Relaxed structures: Hf2TiN3

Shear strain was applied to Hf2TiN3 between [110] and [001]. The strain is the decrease of the right angle between them, in hundredths of a radian. Indices refer to the conventional cell of the ordered crystal (I4/mmm). On the cubic axes of the simpler crystal in which Ti and Hf aren't told apart, [001] is of the type <100> and [110] is of the type <100>. Only the atoms relaxed in the strained cells.

Hf2TiN3 (I4/mmm), relaxed in PBE (VASP):
{"group": "I4/mmm", "cell": {"a": 3.151, "c": 13.435}, "sites": [["Hf", "4e", 0, 0, 0.1595], ["N", "2a", 0, 0, 0], ["N", "4e", 0, 0, 0.3327], ["Ti", "2b", 0, 0, 0.5]]}

Hf2TiN3 (I4/mmm), +1.5% shear strain between [110] and [001], relaxed in PBE (VASP):
{"group": "C2/m", "cell": {"a": 4.456, "b": 4.456, "c": 7.046, "beta": 107.57}, "sites": [["Hf", "4i", 0.1601, 0, 0.3189], ["N", "2a", 0, 0, 0], ["N", "4i", 0.1678, 0.5, 0.3347], ["Ti", "2b", 0, 0.5, 0]]}

Hf2TiN3 (I4/mmm), +3% shear strain between [110] and [001], relaxed in PBE (VASP):
{"group": "C2/m", "cell": {"a": 4.457, "b": 4.456, "c": 7.015, "beta": 106.8}, "sites": [["Hf", "4i", 0.1608, 0, 0.3189], ["N", "2a", 0, 0, 0], ["N", "4i", 0.1684, 0.5, 0.3347], ["Ti", "2b", 0, 0.5, 0]]}

Hf2TiN3 (I4/mmm), +4.5% shear strain between [110] and [001], relaxed in PBE (VASP):
{"group": "C2/m", "cell": {"a": 4.457, "b": 4.456, "c": 6.984, "beta": 106.01}, "sites": [["Hf", "4i", 0.1616, 0, 0.3188], ["N", "2a", 0, 0, 0], ["N", "4i", 0.169, 0.5, 0.3347], ["Ti", "2b", 0, 0.5, 0]]}
